Relaxed structures: YTaC2

Films of YTaC2 with (11-20) faces were cut to different thicknesses. Each has the bulk's composition, and bare surfaces. Indices refer to the conventional cell of the ordered crystal (R-3m). The in-plane lattice was held at the bulk's, and all atoms relaxed.

The (11-20) surface of YTaC2 (R-3m), 4.9 Å film, relaxed in LDA:
12
Lattice="5.8179 -0.0012 0 -1.8135 5.3276 0 0 0 16.2482" pbc="T T F"
Y 2.909 -0.001 6.41
C 0.707 1.352 6.548
C 3.298 3.974 6.548
Ta -0.907 2.664 6.73
Ta 0 0 8.124
C 4.009 1.335 8.124
Y 2.002 2.663 8.124
C -0.004 3.991 8.124
Ta -0.907 2.664 9.518
C 0.707 1.352 9.7
C 3.298 3.974 9.7
Y 2.909 -0.001 9.838

The (11-20) surface of YTaC2 (R-3m), 6.5 Å film, relaxed in LDA:
16
Lattice="5.8179 -0.0012 0 -1.8135 5.3276 0 0 0 17.8723" pbc="T T F"
Y 2.909 -0.001 6.382
C 0.723 1.371 6.584
C 3.282 3.955 6.584
Ta -0.907 2.664 6.811
Ta 0 0 7.936
C 4.024 1.337 8.054
Y 2.002 2.663 8.092
C -0.02 3.99 8.054
Y 2.909 -0.001 9.781
C 0.887 1.326 9.818
C 3.118 4.001 9.818
Ta -0.907 2.664 9.937
Ta 0 0 11.062
C 4.188 1.291 11.288
C -0.184 4.035 11.288
Y 2.002 2.663 11.49

The (11-20) surface of YTaC2 (R-3m), 8.1 Å film, relaxed in LDA:
20
Lattice="5.8179 -0.0012 0 -1.8135 5.3276 0 0 0 19.4965" pbc="T T F"
Y 2.909 -0.001 6.381
C 0.699 1.357 6.548
C 3.306 3.969 6.548
Ta -0.907 2.664 6.784
Ta 0 0 8.086
C 4.038 1.366 8.099
Y 2.002 2.663 8.084
C -0.033 3.96 8.099
Y 2.909 -0.001 9.748
C 0.843 1.271 9.748
Ta -0.907 2.664 9.748
C 3.161 4.055 9.748
Ta 0 0 11.41
C 4.038 1.366 11.398
Y 2.002 2.663 11.412
C -0.033 3.96 11.398
Ta -0.907 2.664 12.713
C 0.699 1.357 12.948
C 3.306 3.969 12.948
Y 2.909 -0.001 13.115

The (11-20) surface of YTaC2 (R-3m), 9.7 Å film, relaxed in LDA:
24
Lattice="5.8179 -0.0012 0 -1.8135 5.3276 0 0 0 21.1206" pbc="T T F"
Y 2.909 -0.001 6.378
C 0.705 1.367 6.568
C 3.3 3.959 6.568
Ta -0.907 2.664 6.805
Ta 0 0 8.018
C 4.021 1.344 8.063
Y 2.002 2.663 8.081
C -0.016 3.982 8.063
Y 2.909 -0.001 9.729
C 0.832 1.272 9.772
C 3.172 4.054 9.772
Ta -0.907 2.664 9.892
Ta 0 0 11.229
C 4.079 1.39 11.349
C -0.075 3.936 11.349
Y 2.002 2.663 11.391
Y 2.909 -0.001 13.039
C 0.89 1.318 13.058
Ta -0.907 2.664 13.103
C 3.114 4.008 13.058
Ta 0 0 14.316
C 4.206 1.295 14.553
C -0.202 4.031 14.553
Y 2.002 2.663 14.743
